Relaxed structures: Nb

In pure Nb, every Nb atom was replaced by Ti, V or Mo. Each began in the structure of Nb, and the atoms and the lattice relaxed within its symmetry.

Nb (Fddd), relaxed in OFR2 (VASP):
{"group": "Fddd", "origin": 2, "cell": {"a": 2.731, "b": 5.368, "c": 9.82}, "sites": [["Nb", "8b", 0.125, 0.125, 0.625]]}

Ti (Fddd), unstable to distortion according to a learned potential, relaxed in r2SCAN (VASP):
{"group": "Fddd", "origin": 2, "cell": {"a": 2.861, "b": 5.155, "c": 9.36}, "sites": [["Ti", "8b", 0.125, 0.125, 0.625]]}

Ti (Fddd), unstable to distortion according to a learned potential, relaxed in PBEsol (VASP):
{"group": "Fddd", "origin": 2, "cell": {"a": 2.828, "b": 5.028, "c": 9.289}, "sites": [["Ti", "8b", 0.125, 0.125, 0.625]]}

Ti (Fddd), unstable to distortion according to a learned potential, relaxed in OFR2 (VASP):
{"group": "Fddd", "origin": 2, "cell": {"a": 2.844, "b": 5.094, "c": 9.357}, "sites": [["Ti", "8b", 0.125, 0.125, 0.625]]}

V (Fddd), unstable to distortion according to a learned potential, relaxed in r2SCAN (VASP):
{"group": "Fddd", "origin": 2, "cell": {"a": 2.422, "b": 4.982, "c": 8.93}, "sites": [["V", "8b", 0.125, 0.125, 0.625]]}

V (Fddd), unstable to distortion according to a learned potential, relaxed in PBEsol (VASP):
{"group": "Fddd", "origin": 2, "cell": {"a": 2.408, "b": 4.925, "c": 8.847}, "sites": [["V", "8b", 0.125, 0.125, 0.625]]}

V (Fddd), unstable to distortion according to a learned potential, relaxed in OFR2 (VASP):
{"group": "Fddd", "origin": 2, "cell": {"a": 2.43, "b": 4.928, "c": 8.867}, "sites": [["V", "8b", 0.125, 0.125, 0.625]]}

Mo (Fddd), relaxed in r2SCAN (VASP):
{"group": "Fddd", "origin": 2, "cell": {"a": 2.644, "b": 5.435, "c": 8.896}, "sites": [["Mo", "8b", 0.125, 0.125, 0.625]]}

Mo (Fddd), relaxed in PBEsol (VASP):
{"group": "Fddd", "origin": 2, "cell": {"a": 2.626, "b": 5.367, "c": 8.864}, "sites": [["Mo", "8b", 0.125, 0.125, 0.625]]}

Mo (Fddd), relaxed in OFR2 (VASP):
{"group": "Fddd", "origin": 2, "cell": {"a": 2.632, "b": 5.393, "c": 8.865}, "sites": [["Mo", "8b", 0.125, 0.125, 0.625]]}
